Monoclinic Pd2Ni2In2BiSb from first principles

Pd2Ni2In2BiSb was modelled from CoNiInBi (Pmn21; itself made from NiSi by substitution) by making a 1 + 1 superlattice of Bi and Sb (001) planes ({10-10} on the underlying hexagonal axes), then replacing Co by Pd.

The geometry is from r2SCAN (VASP, 450 eV cutoff) under symmetry constraints. Values from PBEsol (VASP) and the machine-learned potential PET-OMat-S follow a separate relaxation.

Computing times, on virtual CPUs of a shared Intel Xeon server
Method | k-points | One run
r2SCAN (VASP) | 10×8×6 | not given
PBEsol (VASP) | 10×8×6 | not given
PET-OMat-S | n/a | under 1 s on 1 CPU
PBEsol+DMFT (w2dynamics) | 8×6×6 | 12 min on 16 CPUs
One run is the wall time to compute the 8-atom cell from scratch, at fixed geometry with those k-points, plus any analysis of its bands, orbitals and charges, which differs between methods. DMFT's k-points and times are for primitive cells, which can have fewer atoms, and one run covers its bands and all the iterations of its loop.

The properties listed below are for a state with no moment on Ni. The density of states is a broadened average over interpolated bands, and can be 20% or more from the value at the Fermi level itself.

Monoclinic, Pm (No. 6), with a = 5.313 Å, b = 4.085 Å, c = 7.117 Å, β = 90.5°
Pd 1a (0.755, 0, 0.742), 1b (0.239, 1/2, 0.254)
Ni 1b (0.739, 1/2, 0.266), 1a (0.261, 0, 0.741)
In 1a (0.991, 0, 0.415), 1b (0.014, 1/2, 0.911)
Sb 1b (0.483, 1/2, 0.585)
Bi 1a (0.518, 0, 0.085)

Method | Formation energy (eV/atom) | Volume per atom (Å³) | Bulk modulus (GPa) | Density of states at E_F (states/eV per atom)
r2SCAN | −0.263 | 19.31 | n/a | 0.49
PBEsol | −0.267 | 18.89 | n/a | 0.50
PET-OMat-S | −0.239 | 19.81 | 93 | n/a

It has no band gap in r2SCAN. Dynamical mean-field theory (PBEsol+DMFT in w2dynamics; U = 8.5 eV and J = 0.93 eV on Ni d; U = 5.1 eV and J = 0.7 eV on Pd d; a static U of 2 eV on Sb p) describes the paramagnet at 600 K. Such results depend on U and J, and some true Mott insulators stay metals. The paramagnet is a Fermi liquid. It has a mass enhancement of 1.2 and no large unscreened d moment.

At 0 K, PET-OMat-S finds no imaginary vibration in a supercell of 32 atoms.